Relaxed structures from a DFT study of B on N's site in Ta3N5 (Cmcm)

They can include metastable forms and reference structures, such as a clean host or a free molecule. Learned potentials proposed many of the starting structures, and made any amorphous part.

A periodic cell (BN49Ta30, charge -1, atomic moments summing to 0.7 μB), relaxed in r2SCAN:
80
Lattice="0 -10.2616 0 0 0 10.2984 -9.6807 -5.1308 0" pbc="T T T"
Ta -7.609 -11.601 0.608
Ta -3.825 -11.628 0.614
Ta -5.856 -6.5 0.604
Ta -2.074 -6.472 0.603
Ta 0.001 -1.332 0.581
B -0.003 -6.982 0.709
N -5.733 -12.292 0.766
N -3.955 -7.164 0.761
N -7.766 -7.106 0.762
N -1.917 -1.976 0.753
N -7.659 -9.763 1.225
N -3.836 -9.794 1.233
N -5.841 -4.665 1.229
N -2.019 -4.633 1.222
N -0.009 -9.807 1.278
Ta -0.005 -8.22 2.496
N -7.714 -12.713 2.598
Ta -7.764 -8.244 2.588
Ta -3.893 -8.25 2.585
N -5.829 -7.55 2.594
N -1.974 -7.569 2.587
Ta -5.81 -3.122 2.581
Ta -1.944 -3.114 2.584
N -0.006 -2.457 2.596
N -3.86 -2.419 2.589
N -9.671 -14.894 3.927
N -7.755 -9.784 3.924
N -3.891 -9.784 3.924
N -5.784 -4.654 3.926
N -1.926 -4.651 3.922
N -5.799 -12.238 4.403
N -7.75 -7.101 4.399
N -3.881 -7.107 4.402
N 0 -7.085 4.393
N -1.934 -1.969 4.399
Ta -7.747 -11.643 4.524
Ta -3.869 -11.633 4.529
Ta -5.808 -6.505 4.524
Ta -1.924 -6.51 4.518
Ta 0 -1.36 4.509
Ta -9.677 -14.021 5.751
Ta -7.752 -8.897 5.767
Ta -3.878 -8.892 5.772
Ta -5.797 -3.764 5.771
Ta -1.927 -3.767 5.767
N -7.735 -13.427 5.911
N -9.677 -8.289 5.911
N -5.812 -8.301 5.906
N -1.932 -8.296 5.908
N -3.859 -3.168 5.91
N -7.737 -10.748 6.373
N -3.86 -10.745 6.376
N -5.815 -5.615 6.374
N -1.942 -5.617 6.369
N -0.002 -0.475 6.365
N -5.788 -12.97 7.713
N -9.672 -12.92 7.722
Ta -7.726 -12.289 7.713
Ta -3.851 -12.282 7.72
N -7.745 -7.82 7.71
N -3.877 -7.839 7.705
Ta -5.796 -7.152 7.712
Ta -1.921 -7.159 7.709
Ta -9.663 -7.127 7.719
N -1.922 -2.691 7.714
N -3.883 -10.752 9.072
N -7.679 -10.742 9.065
N -9.679 -5.608 9.081
N -5.797 -5.619 9.068
N -1.995 -5.613 9.061
N -7.72 -13.436 9.515
N -9.675 -8.33 9.513
N -5.819 -8.295 9.508
N -1.962 -8.315 9.501
N -3.857 -3.168 9.519
Ta -7.747 -8.895 9.674
Ta -3.886 -8.894 9.683
Ta -0.005 -8.826 9.728
Ta -5.794 -3.762 9.681
Ta -1.93 -3.763 9.672

A periodic cell (BN49Ta30, charge +1, atomic moments summing to 0.7 μB), relaxed in r2SCAN:
80
Lattice="0 -10.2616 0 0 0 10.2984 -9.6807 -5.1308 0" pbc="T T T"
Ta -8.003 -11.857 0.624
Ta -3.917 -11.656 0.62
Ta -1.8 -6.651 0.576
Ta -5.797 -6.523 0.624
Ta -0.001 -1.41 0.603
N -1.951 -2.064 0.739
N -5.868 -12.195 0.761
N -7.743 -7.173 0.753
N -3.833 -7.064 0.759
B -9.676 -10.323 1.178
N -8.345 -9.79 1.246
N -3.858 -9.796 1.222
N -0.096 -9.83 1.222
N -5.828 -4.663 1.228
N -1.34 -4.663 1.22
N -7.806 -12.737 2.534
Ta -3.864 -8.247 2.546
N -1.882 -7.588 2.499
Ta -5.836 -3.103 2.535
Ta -0.018 -8.343 2.579
Ta -7.765 -8.221 2.615
N -5.808 -7.622 2.561
Ta -1.916 -3.081 2.604
N -3.874 -2.467 2.568
N -0.003 -2.366 2.599
N -9.626 -14.927 3.948
N -7.693 -9.794 3.894
N -3.861 -9.792 3.916
N -5.806 -4.661 3.921
N -1.969 -4.654 3.885
N -3.851 -7.109 4.341
N -5.834 -12.244 4.355
N -7.734 -7.116 4.379
N -0.009 -7.114 4.389
N -1.944 -1.981 4.378
Ta -7.763 -11.648 4.534
Ta -3.903 -11.645 4.511
Ta -9.676 -6.51 4.543
Ta -5.779 -6.505 4.53
Ta -1.92 -6.506 4.527
Ta -5.822 -3.782 5.748
Ta -1.952 -3.762 5.744
Ta -7.723 -8.904 5.751
Ta -3.863 -8.916 5.752
Ta 0.001 -8.9 5.789
N -7.744 -13.43 5.914
N -9.674 -8.308 5.892
N -5.791 -8.299 5.906
N -1.937 -8.293 5.901
N -3.884 -3.166 5.905
N -1.929 -5.617 6.346
N -7.757 -10.754 6.353
N -3.885 -10.762 6.365
N -5.799 -5.633 6.371
N -0.038 -0.495 6.384
N -5.822 -12.955 7.742
Ta -7.747 -12.258 7.736
Ta -3.898 -12.285 7.721
N -7.728 -7.894 7.73
N -3.857 -7.84 7.738
N -0.007 -7.844 7.721
Ta -9.662 -7.186 7.705
Ta -5.772 -7.161 7.734
Ta -1.926 -7.13 7.714
N -1.946 -2.755 7.727
N -7.773 -10.78 9.093
N -3.858 -10.76 9.072
N -9.627 -5.669 9.062
N -5.823 -5.632 9.08
N -1.971 -5.634 9.084
N -3.883 -3.201 9.548
N -0.001 -3.166 9.475
N -7.784 -13.448 9.556
Ta -0.013 -8.955 9.639
Ta -7.765 -8.919 9.614
N -5.811 -8.34 9.556
N -1.906 -8.285 9.56
Ta -1.932 -3.75 9.598
Ta -3.875 -8.905 9.689
Ta -5.823 -3.767 9.69

A periodic cell (BN49Ta30, charge +3, atomic moments summing to 0.7 μB), relaxed in r2SCAN:
80
Lattice="0 -10.2616 0 0 0 10.2984 -9.6807 -5.1308 0" pbc="T T T"
Ta -3.808 -11.609 0.621
Ta -5.838 -6.452 0.598
Ta -1.995 -6.525 0.551
Ta -0.001 -1.38 0.641
N -7.759 -7.105 0.736
N -3.878 -7.033 0.73
N -5.727 -12.204 0.793
N -1.927 -1.986 0.77
Ta -7.496 -11.537 0.993
N -9.655 -14.826 1.145
N -3.853 -9.756 1.209
N -1.843 -4.684 1.202
N -5.915 -4.614 1.219
N -7.466 -9.661 1.271
N -1.836 -7.59 2.433
N -7.809 -12.684 2.572
Ta -7.713 -8.196 2.608
Ta -3.86 -8.232 2.556
N -9.671 -7.535 2.572
N -5.783 -7.522 2.566
Ta -5.733 -3.173 2.634
Ta -1.915 -3.154 2.572
N -3.857 -2.505 2.58
Ta -0.024 -8.406 2.683
N -7.791 -9.773 3.944
N -3.868 -9.783 3.904
N -0.07 -9.829 3.944
N -5.778 -4.662 3.948
N -1.91 -4.662 3.917
N -3.829 -7.115 4.344
N -9.68 -12.266 4.419
N -5.837 -12.225 4.364
N -7.727 -7.099 4.417
N -1.953 -1.999 4.388
Ta -3.883 -11.628 4.531
Ta -5.771 -6.531 4.547
Ta -1.909 -6.494 4.539
Ta -7.767 -11.612 4.56
Ta -0.017 -1.44 4.568
Ta -7.735 -8.86 5.777
Ta -3.875 -8.912 5.751
Ta -0.038 -8.92 5.816
Ta -5.812 -3.784 5.776
Ta -1.963 -3.763 5.761
N -7.754 -13.425 5.926
N -5.798 -8.269 5.91
N -1.955 -8.315 5.903
N -3.898 -3.166 5.927
N -0.009 -3.174 5.897
N -1.95 -5.628 6.35
N -3.898 -10.757 6.366
N -7.709 -10.729 6.421
N -9.671 -5.646 6.377
N -5.797 -5.614 6.383
Ta -7.75 -12.278 7.624
Ta -3.875 -12.291 7.728
N -7.751 -7.877 7.738
N -0.035 -7.897 7.67
N -3.885 -7.821 7.726
Ta -5.814 -7.135 7.735
Ta -1.971 -7.147 7.695
N -1.956 -2.72 7.723
Ta -0.014 -2.062 7.727
N -5.862 -12.932 7.765
N -1.965 -5.612 9.033
N -0.025 -0.526 9.029
N -3.869 -10.755 9.074
N -5.883 -5.555 9.072
N -8.216 -10.772 9.256
N -5.83 -8.277 9.532
N -3.916 -3.193 9.544
Ta -0.12 -8.979 9.582
N -1.97 -8.295 9.555
N -0.024 -3.106 9.579
N -7.916 -13.153 9.657
Ta -7.785 -8.863 9.71
Ta -3.921 -8.898 9.657
Ta -1.968 -3.773 9.678
Ta -5.875 -3.69 9.685
B -8.955 -11.926 9.767

A periodic cell (BN49Ta30, charge +6), relaxed in r2SCAN:
80
Lattice="0 -10.2616 0 0 0 10.2984 -9.6807 -5.1308 0" pbc="T T T"
Ta -3.807 -11.582 0.642
Ta -5.864 -6.448 0.642
N -5.763 -12.141 0.728
Ta -7.569 -11.696 0.706
N -7.782 -7.172 0.697
N -3.915 -7.016 0.728
Ta -2.105 -6.56 0.707
N -1.893 -2.046 0.704
Ta -9.674 -6.455 0.769
N -9.671 -14.831 1.158
N -7.575 -9.8 1.222
N -3.783 -9.746 1.209
N -2.145 -4.669 1.225
N -5.891 -4.613 1.21
N -7.878 -12.69 2.412
N -1.799 -7.561 2.41
N -5.798 -7.6 2.548
Ta -7.731 -8.331 2.611
Ta -3.9 -8.272 2.605
Ta -1.96 -3.196 2.616
Ta -5.79 -3.143 2.611
N -3.888 -2.454 2.553
N -0.001 -2.482 2.59
Ta -0.003 -8.448 2.75
N -3.847 -9.785 3.925
N -5.824 -4.655 3.923
N -0.01 -9.88 3.981
N -7.783 -9.804 3.962
N -1.882 -4.673 3.961
N -5.872 -12.242 4.346
N -3.81 -7.106 4.337
N -0.002 -7.179 4.433
N -7.715 -7.142 4.403
N -1.967 -2.016 4.406
Ta -3.901 -11.651 4.533
Ta -5.781 -6.52 4.537
Ta -7.78 -11.625 4.598
Ta -1.905 -6.493 4.6
Ta 0.001 -1.503 4.583
Ta -0.001 -8.966 5.837
Ta -7.692 -8.877 5.801
Ta -3.846 -8.919 5.762
Ta -5.834 -3.783 5.765
Ta -1.985 -3.744 5.805
N -9.677 -8.34 5.918
N -5.759 -8.282 5.922
N -3.917 -3.152 5.923
N -7.764 -13.438 5.962
N -1.916 -8.305 5.965
N -7.712 -10.751 6.421
N -3.913 -10.753 6.366
N -5.772 -5.624 6.365
N -1.971 -5.621 6.424
N -0.002 -0.562 6.41
N -9.677 -13.097 7.72
Ta -7.777 -12.286 7.696
Ta -3.896 -12.275 7.712
Ta -9.673 -7.231 7.69
Ta -1.896 -7.154 7.697
Ta -5.769 -7.14 7.711
N -1.97 -2.736 7.747
N -5.871 -12.929 7.768
N -7.708 -7.856 7.751
N -3.807 -7.78 7.776
N -3.79 -10.746 9.078
N -5.893 -5.615 9.082
N -0.011 -0.665 9.14
N -8.349 -10.745 9.162
B -9.678 -10.122 9.196
N -1.33 -5.615 9.175
N -0.001 -3.5 9.439
Ta -0.004 -9.06 9.505
N -5.736 -8.32 9.546
N -3.945 -3.18 9.541
Ta -3.805 -8.903 9.638
Ta -5.878 -3.768 9.639
N -7.847 -13.334 9.66
N -1.831 -8.211 9.662
Ta -7.612 -8.816 9.755
Ta -2.071 -3.684 9.764

A periodic cell (BN49Ta30, charge +5, atomic moments summing to 0.5 μB), relaxed in r2SCAN:
80
Lattice="0 -10.2616 0 0 0 10.2984 -9.6807 -5.1308 0" pbc="T T T"
Ta -3.845 -11.601 0.643
Ta -5.834 -6.467 0.642
N -5.803 -12.169 0.733
Ta -7.653 -11.712 0.72
N -7.771 -7.18 0.691
N -3.879 -7.044 0.736
Ta -2.027 -6.579 0.715
Ta -9.676 -6.47 0.734
N -1.906 -2.051 0.7
N -7.583 -9.816 1.22
N -3.796 -9.764 1.219
N -0.002 -9.754 1.205
N -2.119 -4.684 1.223
N -5.886 -4.631 1.221
N -7.836 -12.688 2.474
N -1.848 -7.559 2.472
Ta -7.732 -8.325 2.609
Ta -3.892 -8.267 2.6
N -5.803 -7.59 2.552
Ta -1.955 -3.192 2.612
Ta -5.792 -3.139 2.609
N -3.883 -2.452 2.552
N 0 -2.487 2.582
Ta -0.004 -8.385 2.698
N -3.844 -9.783 3.929
N -5.823 -4.652 3.928
N -9.677 -14.979 3.959
N -7.779 -9.802 3.959
N -1.885 -4.67 3.959
N -5.854 -12.24 4.359
N -0.003 -7.159 4.428
N -7.724 -7.14 4.397
N -3.83 -7.106 4.354
N -1.959 -2.012 4.398
Ta -3.893 -11.645 4.533
Ta -5.789 -6.516 4.535
Ta -7.771 -11.628 4.591
Ta -9.68 -6.598 4.559
Ta -1.914 -6.496 4.59
Ta -0.001 -8.954 5.814
Ta -7.705 -8.878 5.802
Ta -3.854 -8.912 5.765
Ta -5.826 -3.778 5.771
Ta -1.972 -3.746 5.805
N -9.676 -8.329 5.92
N -5.77 -8.284 5.922
N -3.905 -3.155 5.922
N -7.761 -13.434 5.956
N -1.919 -8.302 5.957
N -7.71 -10.751 6.423
N -3.907 -10.752 6.368
N -5.78 -5.622 6.369
N -1.975 -5.62 6.424
N -0.006 -0.547 6.394
N -9.678 -13.097 7.729
Ta -7.776 -12.295 7.699
Ta -3.893 -12.274 7.711
Ta -9.672 -7.202 7.689
Ta -1.896 -7.163 7.697
Ta -5.77 -7.139 7.711
N -1.962 -2.723 7.747
N -5.861 -12.933 7.758
N -7.715 -7.847 7.751
N -3.816 -7.786 7.766
N -3.816 -10.754 9.085
N -5.863 -5.622 9.089
N -0.003 -0.624 9.135
N -8.355 -10.751 9.152
N -1.331 -5.617 9.161
B 0.001 -4.993 9.185
N 0 -3.503 9.431
N -5.74 -8.328 9.539
N -3.939 -3.188 9.534
N -7.816 -13.354 9.626
Ta -0.002 -9.007 9.568
N -1.861 -8.223 9.631
Ta -3.809 -8.906 9.652
Ta -5.875 -3.771 9.654
Ta -7.612 -8.823 9.755
Ta -2.072 -3.691 9.763

A periodic cell (BN49Ta30, charge +6), relaxed in r2SCAN:
80
Lattice="0 -10.2616 0 0 0 10.2984 -9.6807 -5.1308 0" pbc="T T T"
Ta -9.625 -6.405 0.478
Ta -7.714 -11.688 0.571
Ta -3.837 -11.604 0.614
Ta -1.951 -6.497 0.612
Ta -5.82 -6.44 0.561
N -5.756 -12.205 0.733
N -0.005 -7.078 0.712
N -7.765 -7.1 0.835
N -3.917 -7.07 0.786
N -1.813 -1.912 0.908
N -9.646 -14.871 1.181
N -7.576 -9.812 1.173
N -3.865 -9.744 1.22
N -5.807 -4.622 1.2
N -1.996 -4.625 1.246
Ta -7.612 -8.384 2.402
Ta -9.668 -13.361 2.529
N -7.744 -12.62 2.539
Ta -3.826 -8.228 2.533
Ta -5.825 -3.116 2.544
Ta -2.006 -3.097 2.506
N -1.913 -7.511 2.569
N -3.868 -2.497 2.559
N -5.853 -7.582 2.76
N -9.47 -7.753 3.054
N -9.661 -14.847 3.9
N -5.858 -4.601 3.917
N -3.864 -9.672 3.952
N -8.151 -9.637 4.045
N -1.243 -4.515 4.002
B -9.552 -8.944 4.156
N -5.822 -12.178 4.328
N -3.745 -6.859 4.328
N -9.624 -12.241 4.375
N -2.042 -1.88 4.37
Ta -7.732 -11.64 4.515
Ta -3.952 -11.528 4.526
Ta -5.542 -6.438 4.495
Ta -1.781 -6.412 4.524
Ta -0.271 -1.241 4.519
N -9.534 -8.204 5.639
N -5.828 -8.174 5.744
Ta -9.664 -13.937 5.771
Ta -3.828 -8.842 5.798
Ta -5.817 -3.722 5.752
N -7.731 -13.32 5.877
N -1.918 -8.165 5.853
Ta -1.997 -3.663 5.879
N -3.871 -3.118 5.868
Ta -7.614 -8.948 5.976
N -2.031 -5.528 6.348
N -7.512 -10.761 6.386
N -3.905 -10.679 6.373
N -5.8 -5.562 6.355
N -0.02 -0.426 6.352
N -1.859 -2.662 7.643
N -9.677 -12.927 7.711
N -5.76 -12.936 7.723
Ta -7.707 -12.27 7.746
Ta -3.861 -12.218 7.741
N -7.731 -7.824 7.691
N -3.885 -7.775 7.677
Ta -1.941 -7.072 7.715
Ta -9.637 -7.044 7.68
Ta -5.771 -7.045 7.707
N -7.815 -10.725 9.042
N -9.653 -5.556 9.023
N -3.822 -10.712 9.079
N -5.798 -5.569 9.066
N -1.887 -5.563 9.071
N -7.711 -13.383 9.537
N -9.652 -8.234 9.502
N -5.821 -8.247 9.501
N -1.966 -8.219 9.515
N -3.787 -3.1 9.533
Ta -7.737 -8.892 9.623
Ta -3.9 -8.856 9.675
Ta -0.021 -8.779 9.652
Ta -1.877 -3.754 9.697
Ta -5.744 -3.697 9.665

A periodic cell (BN99Ta60, charge -2), relaxed in r2SCAN:
160
Lattice="5.8084 -5.1308 10.2984 5.8084 -5.1308 -10.2984 13.553 5.1308 0" pbc="T T T"
Ta 15.495 -1.371 -9.68
N 13.553 -1.96 -9.537
N 5.804 -4.644 -9.071
Ta 9.676 -3.107 -7.724
Ta 13.548 -3.108 -7.724
N 11.616 -2.427 -7.723
N 15.489 -2.431 -7.723
N 5.805 -4.644 -6.376
N 9.68 -4.643 -6.374
N 13.551 -4.637 -6.371
N 15.487 0.483 -6.377
N 9.681 -1.968 -5.909
N 13.552 -1.961 -5.91
N 17.424 -1.958 -5.908
N 21.29 -1.964 -5.909
Ta 9.669 -6.493 -5.759
Ta 7.748 -1.353 -5.763
Ta 11.618 -1.362 -5.766
Ta 15.494 -1.371 -5.766
Ta 19.352 -1.368 -5.766
Ta 5.81 -3.757 -4.534
Ta 9.685 -3.753 -4.529
Ta 13.553 -3.756 -4.526
Ta 17.427 -3.8 -4.542
Ta 15.492 1.368 -4.533
N 3.873 -3.164 -4.388
N 7.744 -3.162 -4.386
N 11.617 -3.157 -4.39
N 15.494 -3.165 -4.388
N 19.359 -3.163 -4.389
N 13.562 1.971 -4.382
N 9.676 -5.606 -3.92
N 13.526 -5.602 -3.915
N 7.75 -0.482 -3.92
N 11.626 -0.48 -3.931
N 15.494 -0.482 -3.926
N 19.363 -0.479 -3.924
N 11.61 -7.828 -2.568
Ta 9.68 -7.144 -2.568
Ta 13.551 -7.143 -2.57
N 5.802 -2.697 -2.58
N 9.678 -2.691 -2.575
N 13.559 -2.69 -2.572
N 17.434 -2.693 -2.572
N 21.298 -2.698 -2.571
Ta 3.871 -2.014 -2.579
Ta 7.742 -2.012 -2.577
Ta 11.623 -2.009 -2.558
Ta 15.505 -2.02 -2.576
Ta 19.364 -2.018 -2.578
N 11.626 2.438 -2.577
N 15.489 2.432 -2.577
Ta 13.555 3.113 -2.569
N 9.675 -5.614 -1.229
N 13.56 -5.613 -1.228
N 17.436 -5.611 -1.217
N 21.304 -5.613 -1.223
N 3.869 -0.475 -1.228
N 7.718 -0.47 -1.233
N 11.618 -0.488 -1.245
N 15.514 -0.474 -1.234
N 19.361 -0.479 -1.227
N 9.681 -8.295 -0.76
N 13.552 -8.293 -0.761
N 3.864 -3.156 -0.765
N 7.727 -3.16 -0.775
N 11.616 -3.18 -0.764
N 15.504 -3.162 -0.775
N 19.37 -3.16 -0.766
N 9.685 1.966 -0.759
N 13.55 1.967 -0.759
Ta 11.617 -8.888 -0.615
Ta 5.801 -3.755 -0.619
Ta 13.56 -3.751 -0.616
Ta 17.433 -3.757 -0.619
Ta 21.3 -3.762 -0.616
Ta 9.67 -3.75 -0.617
Ta 11.618 1.331 -0.607
Ta 7.743 1.375 -0.623
Ta 15.486 1.369 -0.622
Ta 9.678 -6.486 0.615
Ta 13.557 -6.484 0.615
Ta 17.427 -6.492 0.618
Ta 3.861 -1.362 0.612
Ta 7.732 -1.363 0.621
Ta 15.499 -1.366 0.62
Ta 19.369 -1.36 0.613
Ta 13.544 3.763 0.619
N 5.783 -1.976 0.744
N 9.638 -1.971 0.703
N 13.593 -1.971 0.704
N 17.449 -1.975 0.744
Ta 11.615 -1.424 0.688
N 11.617 -7.093 0.762
N 15.49 -7.099 0.761
N 21.3 -1.973 0.76
N 11.616 3.173 0.76
N 15.482 3.166 0.761
N 5.811 -4.64 1.229
N 9.636 -4.648 1.215
N 13.592 -4.647 1.217
N 17.419 -4.641 1.232
N 21.295 -4.647 1.228
N 3.87 0.488 1.226
N 7.743 0.494 1.223
N 11.616 0.485 1.226
N 15.487 0.491 1.223
Ta 11.614 -8.235 2.575
N 9.679 -7.559 2.575
N 13.553 -7.56 2.575
Ta 5.786 -3.096 2.575
Ta 9.625 -3.106 2.575
Ta 13.599 -3.104 2.574
Ta 17.441 -3.097 2.575
Ta 21.301 -3.11 2.575
B 11.613 -2.467 2.575
N 3.86 -2.417 2.575
N 19.37 -2.415 2.575
N 7.683 -2.333 2.575
N 15.547 -2.334 2.575
Ta 11.611 2.001 2.575
Ta 15.477 2.022 2.575
N 13.546 2.701 2.575
N 5.812 -4.641 3.922
N 9.638 -4.648 3.935
N 13.593 -4.647 3.934
N 17.42 -4.641 3.918
N 11.616 0.485 3.925
N 15.488 0.491 3.927
N 11.617 -7.093 4.388
N 5.783 -1.977 4.406
N 9.637 -1.972 4.446
N 13.592 -1.97 4.446
N 17.448 -1.975 4.405
N 21.3 -1.973 4.39
Ta 9.677 -6.486 4.536
Ta 7.731 -1.363 4.53
Ta 11.614 -1.423 4.463
Ta 15.498 -1.366 4.531
Ta 19.367 -1.36 4.538
Ta 5.802 -3.755 5.769
Ta 13.561 -3.752 5.765
Ta 17.433 -3.757 5.768
Ta 9.671 -3.75 5.767
Ta 15.487 1.369 5.771
N 3.865 -3.156 5.916
N 7.728 -3.161 5.926
N 11.616 -3.18 5.914
N 15.505 -3.162 5.925
N 9.675 -5.614 6.38
N 11.617 -0.488 6.395
N 15.514 -0.474 6.384
N 19.359 -0.479 6.377
N 9.678 -2.692 7.725
N 13.559 -2.69 7.723
Ta 11.623 -2.008 7.709
Ta 15.505 -2.02 7.727
N 19.363 -0.479 9.075
N 11.617 -3.157 9.541
Ta 9.684 -3.753 9.678

A periodic cell (BN99Ta60), relaxed in r2SCAN:
160
Lattice="5.8084 -5.1308 10.2984 5.8084 -5.1308 -10.2984 13.553 5.1308 0" pbc="T T T"
Ta 15.491 -1.366 -9.683
N 13.558 -1.966 -9.534
N 5.815 -4.671 -9.078
Ta 9.681 -3.112 -7.725
Ta 13.562 -3.113 -7.736
N 11.62 -2.444 -7.729
N 15.498 -2.422 -7.728
N 5.816 -4.659 -6.373
N 9.675 -4.658 -6.387
N 13.569 -4.658 -6.391
N 15.488 0.484 -6.378
N 9.683 -1.977 -5.923
N 13.553 -1.967 -5.926
N 17.425 -1.959 -5.906
N 21.298 -1.976 -5.912
Ta 9.683 -6.517 -5.784
Ta 7.74 -1.36 -5.782
Ta 11.619 -1.356 -5.792
Ta 15.487 -1.368 -5.769
Ta 19.363 -1.379 -5.761
Ta 9.681 -3.766 -4.565
Ta 13.56 -3.787 -4.568
Ta 5.824 -3.762 -4.532
Ta 17.418 -3.729 -4.522
Ta 15.496 1.374 -4.535
N 3.885 -3.165 -4.382
N 7.755 -3.163 -4.389
N 11.622 -3.165 -4.399
N 15.478 -3.151 -4.386
N 19.363 -3.156 -4.375
N 13.555 1.966 -4.398
N 11.612 -0.474 -3.955
N 9.701 -5.615 -3.933
N 13.561 -5.622 -3.95
N 7.776 -0.489 -3.913
N 15.487 -0.479 -3.919
N 19.375 -0.483 -3.921
N 11.632 -7.82 -2.582
Ta 9.679 -7.14 -2.615
Ta 13.587 -7.127 -2.631
N 5.826 -2.703 -2.558
N 9.678 -2.734 -2.569
N 13.56 -2.722 -2.568
N 21.301 -2.701 -2.573
Ta 3.872 -2.031 -2.577
Ta 7.742 -1.999 -2.564
Ta 11.623 -2.007 -2.622
Ta 15.498 -1.989 -2.559
Ta 19.371 -2.01 -2.569
N 11.608 2.44 -2.598
N 15.493 2.42 -2.578
Ta 13.558 3.102 -2.589
N 17.415 -2.679 -2.549
N 11.609 -0.44 -1.295
N 9.557 -5.612 -1.222
N 13.685 -5.608 -1.225
N 17.435 -5.608 -1.201
N 21.3 -5.605 -1.239
N 3.875 -0.488 -1.231
N 7.783 -0.505 -1.205
N 15.455 -0.503 -1.2
N 19.366 -0.479 -1.221
N 11.618 -3.121 -0.852
N 9.685 -8.272 -0.756
N 13.56 -8.272 -0.752
N 3.873 -3.17 -0.757
N 19.359 -3.159 -0.75
N 9.677 1.988 -0.763
N 13.558 1.965 -0.775
Ta 9.691 -3.744 -0.705
Ta 13.545 -3.741 -0.706
N 7.775 -3.169 -0.707
N 15.462 -3.167 -0.708
Ta 11.627 -8.913 -0.632
Ta 5.812 -3.76 -0.61
Ta 17.418 -3.756 -0.601
Ta 21.277 -3.771 -0.629
Ta 7.761 1.344 -0.619
Ta 15.486 1.344 -0.612
Ta 11.612 1.405 -0.63
Ta 11.615 -1.341 0.503
Ta 9.696 -6.606 0.56
Ta 13.544 -6.605 0.553
Ta 17.435 -6.489 0.628
Ta 3.878 -1.376 0.626
Ta 19.353 -1.363 0.632
Ta 13.559 3.748 0.615
N 11.622 -7.198 0.735
Ta 7.775 -1.408 0.699
Ta 15.456 -1.405 0.705
N 15.488 -7.07 0.772
N 5.819 -1.963 0.752
N 9.748 -2.012 0.831
N 13.484 -2.004 0.828
N 17.414 -1.957 0.755
N 21.305 -1.934 0.771
N 11.618 3.167 0.751
N 15.495 3.153 0.758
N 10.274 -4.716 1.161
N 12.976 -4.713 1.161
N 5.811 -4.643 1.23
N 17.418 -4.639 1.235
N 21.292 -4.634 1.215
N 3.873 0.488 1.214
N 7.772 0.475 1.228
N 11.613 0.49 1.201
N 15.471 0.475 1.233
B 11.62 -4.362 1.519
Ta 11.617 -8.269 2.583
N 9.689 -7.558 2.56
N 13.549 -7.557 2.559
Ta 5.839 -3.104 2.576
Ta 10.118 -3.056 2.614
Ta 13.125 -3.053 2.612
Ta 17.389 -3.092 2.576
Ta 21.288 -3.103 2.584
N 3.875 -2.412 2.571
N 7.737 -2.414 2.575
N 15.491 -2.415 2.575
N 19.363 -2.409 2.572
Ta 11.617 1.999 2.573
Ta 15.488 2.019 2.573
N 13.551 2.696 2.572
N 9.755 -4.657 3.926
N 13.482 -4.655 3.929
N 5.821 -4.644 3.925
N 17.412 -4.639 3.911
N 11.613 0.504 3.949
N 15.486 0.48 3.915
N 9.745 -1.947 4.313
N 13.49 -1.944 4.314
N 11.623 -7.119 4.388
N 5.811 -1.971 4.4
N 17.423 -1.961 4.396
N 21.303 -1.972 4.387
Ta 7.766 -1.412 4.439
Ta 9.693 -6.492 4.521
Ta 15.464 -1.399 4.454
Ta 19.363 -1.365 4.522
Ta 11.617 -1.336 4.629
Ta 9.705 -3.795 5.742
Ta 13.538 -3.789 5.743
Ta 17.415 -3.742 5.748
Ta 5.825 -3.761 5.764
Ta 15.485 1.344 5.759
N 3.873 -3.174 5.908
N 7.775 -3.15 5.872
N 15.464 -3.151 5.87
N 11.619 -3.165 5.962
N 9.66 -5.621 6.382
N 15.462 -0.496 6.352
N 19.379 -0.482 6.372
N 11.614 -0.443 6.44
N 9.683 -2.703 7.734
N 13.556 -2.703 7.732
Ta 11.627 -2.02 7.744
Ta 15.473 -2.01 7.694
N 19.368 -0.496 9.062
N 11.627 -3.168 9.551
Ta 9.707 -3.778 9.665
